Relaxed structures: PtNi3

In PtNi3, one Ni atom in 24 was replaced by Li, Al or Ga. All runs used one cell of 32 atoms, in which the atoms and the lattice relaxed.

Li substituting for Ni in PtNi3 (Pm-3m), 1 in 24, spin-polarized, relaxed in r2SCAN:
{"group": "P4/mmm", "cell": {"a": 7.234, "c": 7.27}, "sites": [["Li", "1a", 0, 0, 0], ["Ni", "1b", 0, 0, 0.5], ["Ni", "1c", 0.5, 0.5, 0], ["Ni", "1d", 0.5, 0.5, 0.5], ["Ni", "2e", 0, 0.5, 0.5], ["Ni", "2f", 0, 0.5, 0], ["Ni", "8s", 0, 0.2532, 0.2511], ["Ni", "8t", 0.2496, 0.5, 0.2505], ["Pt", "4j", 0.2493, 0.2493, 0], ["Pt", "4k", 0.2498, 0.2498, 0.5]]}

Li substituting for Ni in PtNi3 (Pm-3m), 1 in 24, spin-polarized, relaxed in PBEsol:
{"group": "P4/mmm", "cell": {"a": 7.19, "c": 7.22}, "sites": [["Li", "1a", 0, 0, 0], ["Ni", "1b", 0, 0, 0.5], ["Ni", "1c", 0.5, 0.5, 0], ["Ni", "1d", 0.5, 0.5, 0.5], ["Ni", "2e", 0, 0.5, 0.5], ["Ni", "2f", 0, 0.5, 0], ["Ni", "8s", 0, 0.2524, 0.2508], ["Ni", "8t", 0.2497, 0.5, 0.2501], ["Pt", "4j", 0.2494, 0.2494, 0], ["Pt", "4k", 0.2498, 0.2498, 0.5]]}

Al substituting for Ni in PtNi3 (Pm-3m), 1 in 24, spin-polarized, relaxed in r2SCAN:
{"group": "P4/mmm", "cell": {"a": 7.242, "c": 7.291}, "sites": [["Al", "1a", 0, 0, 0], ["Ni", "1b", 0, 0, 0.5], ["Ni", "1c", 0.5, 0.5, 0], ["Ni", "1d", 0.5, 0.5, 0.5], ["Ni", "2e", 0, 0.5, 0.5], ["Ni", "2f", 0, 0.5, 0], ["Ni", "8s", 0, 0.2518, 0.2522], ["Ni", "8t", 0.2498, 0.5, 0.2508], ["Pt", "4j", 0.25, 0.25, 0], ["Pt", "4k", 0.2502, 0.2502, 0.5]]}

Al substituting for Ni in PtNi3 (Pm-3m), 1 in 24, spin-polarized, relaxed in PBEsol:
{"group": "P4/mmm", "cell": {"a": 7.203, "c": 7.236}, "sites": [["Al", "1a", 0, 0, 0], ["Ni", "1b", 0, 0, 0.5], ["Ni", "1c", 0.5, 0.5, 0], ["Ni", "1d", 0.5, 0.5, 0.5], ["Ni", "2e", 0, 0.5, 0.5], ["Ni", "2f", 0, 0.5, 0], ["Ni", "8s", 0, 0.2521, 0.2525], ["Ni", "8t", 0.2504, 0.5, 0.2501], ["Pt", "4j", 0.2497, 0.2497, 0], ["Pt", "4k", 0.2503, 0.2503, 0.5]]}

Ga substituting for Ni in PtNi3 (Pm-3m), 1 in 24, spin-polarized, relaxed in r2SCAN:
{"group": "P4/mmm", "cell": {"a": 7.251, "c": 7.287}, "sites": [["Ga", "1a", 0, 0, 0], ["Ni", "1b", 0, 0, 0.5], ["Ni", "1c", 0.5, 0.5, 0], ["Ni", "1d", 0.5, 0.5, 0.5], ["Ni", "2e", 0, 0.5, 0.5], ["Ni", "2f", 0, 0.5, 0], ["Ni", "8s", 0, 0.2535, 0.2523], ["Ni", "8t", 0.2505, 0.5, 0.2513], ["Pt", "4j", 0.2513, 0.2513, 0], ["Pt", "4k", 0.25, 0.25, 0.5]]}

Ga substituting for Ni in PtNi3 (Pm-3m), 1 in 24, spin-polarized, relaxed in PBEsol:
{"group": "P4/mmm", "cell": {"a": 7.209, "c": 7.232}, "sites": [["Ga", "1a", 0, 0, 0], ["Ni", "1b", 0, 0, 0.5], ["Ni", "1c", 0.5, 0.5, 0], ["Ni", "1d", 0.5, 0.5, 0.5], ["Ni", "2e", 0, 0.5, 0.5], ["Ni", "2f", 0, 0.5, 0], ["Ni", "8s", 0, 0.2527, 0.2521], ["Ni", "8t", 0.2504, 0.5, 0.251], ["Pt", "4j", 0.2515, 0.2515, 0], ["Pt", "4k", 0.25, 0.25, 0.5]]}
